NiTaP2 (Pnma)

The starting structure is Materials Project mp-1188762.

Method
VASP relaxed the atoms and the lattice in PBE, with PBE PAW potentials (P, Ni_pv, Ta_pv), a 520 eV cutoff, Gaussian smearing of 0.1 eV and 5×8×2 k-points along the computed cell's own vectors. The spins are collinear and spin–orbit coupling is left out, so no moment has an orbital part. An atom's moment is the part within a sphere round it, so the atoms' moments needn't add up to the cell's.

Computing times, on virtual CPUs of a shared server
Method | k-points | Work | Runs | Total CPU time
PBE (VASP) | 5×8×2 | 1 cell of 16 atoms, relaxed | 6 | 1.9 h
A total includes any relaxation, mostly from another method's geometry, and further runs for band edges, spin states, other properties or references, whose cells and meshes can differ.

The PBE formation energy is against the pure elements, each relaxed by the same method, and has no fitted corrections. In a test on known compounds, such values lay typically 0.05 eV per atom from measured enthalpies, and over 0.18 in one case of ten. It doesn't show whether the crystal is stable against other compounds.

Structure
The crystal is orthorhombic (Pnma). Its 16-atom cell in JSON:
{"lattice_angstrom": [[5.4271, 0.0, 0.0], [0.0, 3.3445, 0.0], [0.0, 0.0, 12.1611]], "species": ["P", "P", "P", "P", "P", "P", "P", "P", "Ni", "Ni", "Ni", "Ni", "Ta", "Ta", "Ta", "Ta"], "fractional": [[0.6366, 0.25, 0.8098], [0.1366, 0.25, 0.6902], [0.3634, 0.75, 0.1902], [0.8634, 0.75, 0.3098], [0.6893, 0.25, 0.5353], [0.1893, 0.25, 0.9647], [0.3107, 0.75, 0.4647], [0.8107, 0.75, 0.0353], [0.5249, 0.25, 0.0852], [0.0249, 0.25, 0.4148], [0.4751, 0.75, 0.9148], [0.9751, 0.75, 0.5852], [0.5172, 0.25, 0.3295], [0.0172, 0.25, 0.1705], [0.4828, 0.75, 0.6705], [0.9828, 0.75, 0.8295]]}

Spin moments in μB, in the same order of atoms:
PBE: 0.00 0.00 0.00 0.00 0.00 0.00 0.00 0.00 0.00 0.00 0.00 0.00 0.00 0.00 0.00 0.00

Results
Net spin moment of the 16-atom cell: PBE gives 0.00 μB
Formation energy: PBE gives −0.712 eV/atom
Volume: PBE gives 13.80 Å³ per atom

In PBE the state given has no atom with a moment of 0.1 μB or more, and no gap or one of under 0.1 eV. Its spins started with sizes of 1.5 μB on Ni. The crystal was first relaxed from a start with parallel spins, and two other patterns of signs were then tried at that geometry. Both ended with much the same moments as the first. An order that wasn't tried may lie lower. The relaxation kept the symmetry of the atoms and their starting spins. Any distortions of under 0.02 Å were then averaged out.